MnNiSe4 (C2/m)

MnNiSe4 was built from MnNiS4 (C2/m) by replacing S by Se.

How was it computed?
We optimised the atoms and lattice with plane-wave rev-vdW-DF2 in VASP, keeping the symmetry. We then ran r2SCAN+rVV10 (VASP) and GAM (VASP) on the result.

Computing times, on virtual CPUs of a shared Intel Xeon server
Method | k-points | One run
rev-vdW-DF2 (VASP) | 11×7×11 | not given
GAM (VASP) | 11×7×11 | not given
r2SCAN+rVV10 (VASP) | 11×7×11 | not given
HSE06 (VASP) | 6×4×6 | not given
PBEsol+DMFT (w2dynamics) | 10×6×10 | 12 min on 8 CPUs
One run is the wall time to compute the 6-atom cell from scratch, at fixed geometry with those k-points, plus any analysis of its bands, orbitals and charges, which differs between methods. DMFT's k-points and times are for primitive cells, which can have fewer atoms, and one run covers its bands and all the iterations of its loop.

The formation energy's elemental references include antiferromagnetic fcc Mn. GAM is a nonseparable gradient functional of the Minnesota family, made for molecules, including those with transition metals. The density of states is a broadened average over interpolated bands, and can be 20% or more from the value at the Fermi level itself. The spins were started parallel, and another order may lie lower.

Where are the atoms?
The crystal is monoclinic (C2/m). Its primitive cell in fractional coordinates:
a, b, c = 3.538, 6.164, 6.316 Å; α, β, γ = 119.33°, 106.26°, 90°
Se 0.126 0.4543 0.2521
Se 0.874 0.5457 0.7479
Se 0.3759 0.0422 0.7518
Se 0.6241 0.9578 0.2482
Mn 0.5 0.5 0
Ni 0 0 0

What does the calculation predict?
Method | Formation energy (eV/atom) | Spin moment per atom (μB) | Volume per atom (Å³) | Density of states within 0.4 eV of E_F (states/eV per atom)
rev-vdW-DF2 | −0.359 | 0.40 | 18.95 | 0.55
r2SCAN+rVV10 | n/a | 0.46 | n/a | 0.42
GAM | n/a | 0.48 | n/a | 0.51

It has no band gap in rev-vdW-DF2, and the states at the Fermi level are mainly Se p, Mn d and Ni d. Dynamical mean-field theory (PBEsol+DMFT in w2dynamics; U = 6 eV and J = 0.76 eV on Mn d; U = 8.5 eV and J = 0.93 eV on Ni d; a static U of 3 eV on Se p) describes the paramagnet at 600 K. Such results depend on U and J, and some true Mott insulators stay metals. The paramagnet is a metal whose carriers scatter strongly off the large moments of Mn, so no mass enhancement is given. It has unscreened d moments of up to 2.9 μB.